Relaxed structures: Zr2TiRh3

Films of Zr2TiRh3 with (001) faces were cut to different thicknesses. Each has the bulk's composition, and bare surfaces. Indices refer to the conventional cell of the ordered crystal (Immm). The in-plane lattice was held at the bulk's, and all atoms relaxed.

The (001) surface of Zr2TiRh3 (Immm), 7.3 Å film, relaxed in r2SCAN:
6
Lattice="4.3416 0 0 0 3.1782 0 0 0 18.0606" pbc="T T F"
Zr 0 0 6.599
Rh 2.171 1.589 7.017
Ti 2.171 0 9.03
Rh 0 1.589 9.03
Rh 2.171 1.589 11.043
Zr 0 0 11.462

The (001) surface of Zr2TiRh3 (Immm), 7.3 Å film, relaxed in PBEsol:
6
Lattice="4.3183 0 0 0 3.154 0 0 0 18.0606" pbc="T T F"
Zr 0 0 6.624
Rh 2.159 1.577 7.029
Ti 2.159 0 9.03
Rh 0 1.577 9.03
Rh 2.159 1.577 11.032
Zr 0 0 11.437

The (001) surface of Zr2TiRh3 (Immm), 14.6 Å film, relaxed in r2SCAN:
12
Lattice="4.3416 0 0 0 3.1782 0 0 0 25.3741" pbc="T T F"
Zr 0 0 6.572
Rh 2.171 1.589 6.985
Ti 2.171 0 8.999
Rh 0 1.589 8.983
Rh 2.171 1.589 11.046
Zr 0 0 11.562
Zr 2.171 1.589 13.813
Rh 0 0 14.328
Rh 2.171 0 16.391
Ti 0 1.589 16.375
Rh 0 0 18.389
Zr 2.171 1.589 18.802

The (001) surface of Zr2TiRh3 (Immm), 14.6 Å film, relaxed in PBEsol:
12
Lattice="4.3183 0 0 0 3.154 0 0 0 25.3741" pbc="T T F"
Zr 0 0 6.634
Rh 2.159 1.577 7.032
Ti 2.159 0 9.034
Rh 0 1.577 9.019
Rh 2.159 1.577 11.065
Zr 0 0 11.574
Zr 2.159 1.577 13.8
Rh 0 0 14.309
Ti 0 1.577 16.34
Rh 2.159 0 16.355
Rh 0 0 18.342
Zr 2.159 1.577 18.74

The (001) surface of Zr2TiRh3 (Immm), 21.9 Å film, relaxed in r2SCAN:
18
Lattice="4.3416 0 0 0 3.1782 0 0 0 32.6875" pbc="T T F"
Zr 0 0 6.543
Rh 2.171 1.589 6.953
Rh 0 1.589 8.944
Ti 2.171 0 8.97
Rh 2.171 1.589 11.008
Zr 0 0 11.531
Zr 2.171 1.589 13.795
Rh 0 0 14.296
Rh 2.171 0 16.344
Ti 0 1.589 16.344
Rh 0 0 18.391
Zr 2.171 1.589 18.893
Zr 0 0 21.156
Rh 2.171 1.589 21.68
Ti 2.171 0 23.718
Rh 0 1.589 23.744
Rh 2.171 1.589 25.735
Zr 0 0 26.145

The (001) surface of Zr2TiRh3 (Immm), 21.9 Å film, relaxed in PBEsol:
18
Lattice="4.3183 0 0 0 3.154 0 0 0 32.6875" pbc="T T F"
Zr 0 0 6.64
Rh 2.159 1.577 7.034
Ti 2.159 0 9.038
Rh 0 1.577 9.015
Rh 2.159 1.577 11.062
Zr 0 0 11.576
Zr 2.159 1.577 13.815
Rh 0 0 14.312
Rh 2.159 0 16.344
Ti 0 1.577 16.344
Rh 0 0 18.376
Zr 2.159 1.577 18.873
Zr 0 0 21.111
Rh 2.159 1.577 21.626
Ti 2.159 0 23.649
Rh 0 1.577 23.672
Rh 2.159 1.577 25.653
Zr 0 0 26.047
